Crystal record: ReMoSTe3 (P3m1)

ReMoSTe3 was built from WMoSTe3 (P3m1; itself made from MoTe2 by substitution) by replacing W by Re.

Method
VASP relaxed the cell in rVV10, with PBE PAW potentials (S, Mo_sv, Te, Re), a 500 eV cutoff, Gaussian smearing of 0.1 eV.

Computing times, on virtual CPUs of a shared Intel Xeon (Granite Rapids) server
Method | k-points | One run
rVV10 (VASP) | 12×12×3 | not given
r2SCAN (our DFT code) | 12×12×3 | 4.5 min on 1 CPU
One run is the wall time to compute the 6-atom cell from scratch, at fixed geometry with those k-points, plus any analysis of its bands, orbitals and charges, which differs between methods.

A machine-learned potential finds that this structure, once disturbed, distorts and gains at least 55 meV per atom. The density of states is a broadened average over interpolated bands, and can be 20% or more from the value at the Fermi level itself. The formation energy's elemental references include the S8 molecule. The geometry comes from the rVV10 functional, which tends to make lattice constants too large, by up to about 3%.

Properties
Formation energy (eV/atom): rVV10 gives −0.091
Volume per atom (Å³): rVV10 gives 24.12
Density of states at E_F (states/eV per atom): rVV10 gives 0.68

It has no band gap in rVV10.

Structure
The crystal is trigonal (P3m1). Its primitive cell in JSON:
{"lattice_angstrom": [[1.7473, -3.0264, 0.0], [-3.4946, 0.0, 0.0], [0.0, 0.0, -13.684]], "species": ["S", "Mo", "Te", "Te", "Te", "Re"], "fractional": [[0.3333, 0.6667, 0.3768], [0.6667, 0.3333, 0.2707], [0.6667, 0.3333, 0.8762], [0.6667, 0.3333, 0.6048], [0.3333, 0.6667, 0.1315], [0.3333, 0.6667, 0.74]]}